Relaxed structures: SrPt2InSb

Films of SrPt2InSb with (010) faces were cut to different thicknesses. Each has the bulk's composition, and bare surfaces. Indices refer to the conventional cell of the ordered crystal (P21/m). The in-plane lattice was held at the bulk's, and all atoms relaxed.

SrPt2InSb (P21/m), relaxed in PBEsol:
{"group": "P2_1/m", "cell": {"a": 4.708, "b": 4.524, "c": 10.68, "beta": 92.56}, "sites": [["In", "2e", 0.2457, 0.25, 0.4954], ["Pt", "2e", 0.1836, 0.25, 0.9974], ["Pt", "2e", 0.2674, 0.75, 0.6359], ["Sb", "2e", 0.3044, 0.75, 0.8793], ["Sr", "2e", 0.2352, 0.75, 0.2441]]}

SrPt2InSb (P21/m), relaxed in r2SCAN+SOC:
{"group": "P2_1/m", "cell": {"a": 4.718, "b": 4.554, "c": 10.764, "beta": 92.34}, "sites": [["In", "2e", 0.2462, 0.25, 0.4963], ["Pt", "2e", 0.1839, 0.25, 0.9964], ["Pt", "2e", 0.2657, 0.75, 0.6358], ["Sb", "2e", 0.3022, 0.75, 0.8787], ["Sr", "2e", 0.2356, 0.75, 0.244]]}

The (010) surface of SrPt2InSb (P21/m), 4.5 Å film, relaxed in r2SCAN:
10
Lattice="10.7521 0.0301 0 -0.2009 4.7246 0 0 0 15.2618" pbc="T T F"
Sb 9.468 1.135 6.168
Sr 2.164 1.208 6.35
In 5.799 3.504 6.72
Pt 10.489 3.55 6.789
Pt 7.115 1.164 7.288
Pt 3.436 3.591 7.974
Pt 0.063 1.204 8.473
In 4.752 1.251 8.542
Sr 8.387 3.547 8.912
Sb 1.084 3.62 9.094

The (010) surface of SrPt2InSb (P21/m), 4.5 Å film, relaxed in PBEsol:
10
Lattice="10.6801 0.0031 0 -0.2114 4.7034 0 0 0 15.2618" pbc="T T F"
Sb 9.396 1.101 6.17
Sr 2.127 1.188 6.351
In 5.777 3.478 6.741
Pt 10.417 3.508 6.79
Pt 7.078 1.153 7.328
Pt 3.391 3.554 7.934
Pt 0.052 1.199 8.472
In 4.691 1.229 8.521
Sr 8.342 3.519 8.911
Sb 1.073 3.605 9.092

The (010) surface of SrPt2InSb (P21/m), 4.5 Å film, relaxed in r2SCAN+SOC:
10
Lattice="10.7649 0.0255 0 -0.2031 4.713 0 0 0 15.2618" pbc="T T F"
Sb 9.471 1.129 6.167
Sr 2.161 1.197 6.334
In 5.812 3.498 6.737
Pt 10.497 3.538 6.795
Pt 7.127 1.166 7.3
Pt 3.435 3.572 7.962
Pt 0.064 1.2 8.467
In 4.749 1.241 8.524
Sr 8.4 3.542 8.927
Sb 1.09 3.609 9.095

The (010) surface of SrPt2InSb (P21/m), 6.8 Å film, relaxed in r2SCAN:
15
Lattice="10.7521 0.0301 0 -0.2009 4.7246 0 0 0 17.5236" pbc="T T F"
Sb 9.479 1.404 6.257
In 5.399 3.577 6.5
Sr 2.415 1.154 6.582
Pt 6.875 1.282 6.648
Pt 10.506 3.821 6.629
Pt 10.599 1.047 8.762
In 5.25 1.166 8.762
Sb 1.146 3.409 8.762
Pt 3.74 3.471 8.762
Sr 8.068 3.567 8.762
Sr 2.415 1.154 10.941
Pt 6.875 1.282 10.875
Pt 10.506 3.821 10.895
In 5.399 3.577 11.024
Sb 9.479 1.404 11.267

The (010) surface of SrPt2InSb (P21/m), 6.8 Å film, relaxed in PBEsol:
15
Lattice="10.6801 0.0031 0 -0.2114 4.7034 0 0 0 17.5236" pbc="T T F"
Sb 9.408 1.39 6.26
In 5.383 3.539 6.534
Sr 2.396 1.137 6.63
Pt 10.416 3.798 6.635
Pt 6.833 1.253 6.669
Pt 10.517 1.022 8.762
In 5.196 1.136 8.762
Sb 1.117 3.385 8.762
Pt 3.697 3.427 8.762
Sr 8.01 3.526 8.762
Sr 2.396 1.137 10.893
Pt 6.833 1.253 10.855
Pt 10.416 3.798 10.889
In 5.383 3.539 10.99
Sb 9.408 1.39 11.264

The (010) surface of SrPt2InSb (P21/m), 6.8 Å film, relaxed in r2SCAN+SOC:
15
Lattice="10.7649 0.0255 0 -0.2031 4.713 0 0 0 17.5236" pbc="T T F"
Sb 9.481 1.411 6.263
In 5.402 3.561 6.502
Sr 2.436 1.139 6.589
Pt 6.878 1.271 6.64
Pt 10.511 3.823 6.654
Pt 10.611 1.039 8.762
In 5.261 1.157 8.762
Sb 1.163 3.388 8.762
Pt 3.746 3.454 8.762
Sr 8.06 3.562 8.762
Sr 2.436 1.139 10.935
Pt 6.878 1.271 10.883
Pt 10.511 3.823 10.87
In 5.402 3.561 11.021
Sb 9.481 1.411 11.261

The (010) surface of SrPt2InSb (P21/m), 9.0 Å film, relaxed in r2SCAN:
20
Lattice="10.7521 0.0301 0 -0.2009 4.7246 0 0 0 19.7854" pbc="T T F"
Sb 9.436 1.098 5.975
In 5.392 3.486 6.437
Sr 2.508 1.118 6.663
Pt 6.908 1.159 6.738
Pt 10.369 3.498 6.692
Pt -0.016 1.095 8.33
Pt 3.7 3.508 8.655
Sr 8.066 3.548 8.686
In 5.296 1.19 8.85
Sb 1.059 3.495 8.935
Sb 9.492 1.26 10.851
In 5.255 3.565 10.935
Sr 2.485 1.207 11.099
Pt 6.851 1.246 11.13
Pt 10.567 3.66 11.456
Pt 3.644 3.596 13.047
Pt 0.182 1.257 13.093
Sr 8.043 3.636 13.122
In 5.16 1.268 13.348
Sb 1.115 3.657 13.81

The (010) surface of SrPt2InSb (P21/m), 9.0 Å film, relaxed in PBEsol:
20
Lattice="10.6801 0.0031 0 -0.2114 4.7034 0 0 0 19.7854" pbc="T T F"
Sb 9.435 0.856 6.073
In 5.383 3.36 6.453
Sr 2.451 0.982 6.73
Pt 6.898 1.041 6.76
Pt 10.345 3.238 6.794
Pt -0.034 0.838 8.496
Pt 3.704 3.432 8.645
Sr 7.934 3.512 8.691
In 5.254 1.135 8.843
Sb 1.108 3.28 8.97
Sb 9.361 1.426 10.815
In 5.215 3.572 10.942
Sr 2.535 1.194 11.094
Pt 6.764 1.274 11.14
Pt 10.502 3.868 11.289
Pt 0.124 1.469 12.991
Pt 3.57 3.665 13.025
Sr 8.017 3.724 13.056
In 5.085 1.347 13.332
Sb 1.034 3.851 13.712

The (010) surface of SrPt2InSb (P21/m), 9.0 Å film, relaxed in r2SCAN+SOC:
20
Lattice="10.7649 0.0255 0 -0.2031 4.713 0 0 0 19.7854" pbc="T T F"
Sb 9.43 1.104 5.974
In 5.389 3.482 6.453
Sr 2.516 1.12 6.671
Pt 6.901 1.162 6.731
Pt 10.374 3.499 6.701
Pt -0.025 1.105 8.322
Pt 3.694 3.499 8.665
Sr 8.062 3.535 8.689
In 5.298 1.187 8.849
Sb 1.053 3.496 8.943
Sb 9.509 1.243 10.842
In 5.264 3.552 10.937
Sr 2.5 1.203 11.096
Pt 6.868 1.24 11.121
Pt 10.587 3.633 11.463
Pt 0.188 1.24 13.084
Pt 3.66 3.577 13.055
Sr 8.046 3.619 13.114
In 5.173 1.257 13.332
Sb 1.132 3.635 13.811
